Crystal record: YLuO3 (P21/m)

This crystal was built from LaLuO3 (P21/m; itself made from La2O3 by substitution) by replacing La by Y.

Method
We optimised the atoms and lattice with plane-wave PBEsol in VASP, keeping the symmetry. We then ran all-electron LDA (FLEUR) on the result. For comparison we relaxed it with the machine-learned potential MACE-MPA-0+D3(BJ) and r2SCAN (VASP).

Computing times, on virtual CPUs of a shared server
Method | k-points | One run
PBEsol (VASP) | 5×7×4 | not given
LDA (FLEUR) | 5×7×4 | 6 min on 4 CPUs
r2SCAN (VASP) | 5×7×4 | not given
MACE-MPA-0+D3(BJ) | n/a | under 1 s on 1 CPU
One run is the wall time to compute the 10-atom cell from scratch, at fixed geometry with those k-points, plus any analysis of its bands, orbitals and charges, which differs between methods.

PBEsol (VASP): With the Lu_3 pseudopotential, Lu's bonds to O and F come out up to about 1% shorter than in all-electron runs with the same functional, and volumes up to 4% smaller. r2SCAN (VASP): With the Lu_3 pseudopotential, Lu's bonds to O and F come out up to about 1% shorter than in all-electron runs with the same functional, and volumes up to 4% smaller. In PBEsol, the conduction edge lies off the points of symmetry and was only roughly located, which at times puts the electron mass 10% or more off.

Properties
Property | PBEsol | MACE-MPA-0+D3(BJ) | r2SCAN | LDA
Band gap (eV) | 4.25 | n/a | 4.83 | 4.08
Formation energy (eV/atom) | −3.705 | −3.807 | −3.937 | n/a
Volume per atom (Å³) | 12.70 | 13.01 | 12.94 | n/a
Mean static permittivity | 18.8 | n/a | n/a | n/a
Bulk modulus (GPa) | 159 | 160 | n/a | n/a
Harmonic-mean electron mass (m_e) | 0.878 | n/a | 0.873 | 0.839

In PBEsol the gap is indirect; the valence edge is mainly O p; the conduction edge is mainly Y d and Lu d.

Stability
At 0 K, PBEsol finds no imaginary vibration at the zone centre.

Structure
{"space_group": "P21/m (No. 11)", "abc_angstrom": [5.704, 3.579, 6.222], "angles": [90, 90.17, 90], "sites": [["O", "2e", 0.3577, 0.25, 0.5772], ["O", "2e", 0.0064, 0.75, 0.7383], ["O", "2e", 0.3486, 0.75, 0.0895], ["Y", "2e", 0.248, 0.25, 0.9109], ["Lu", "2e", 0.2502, 0.75, 0.4205]]}

Y has 7 O at 2.17 to 2.63 Å; Lu has 7 O at 2.13 to 2.51 Å.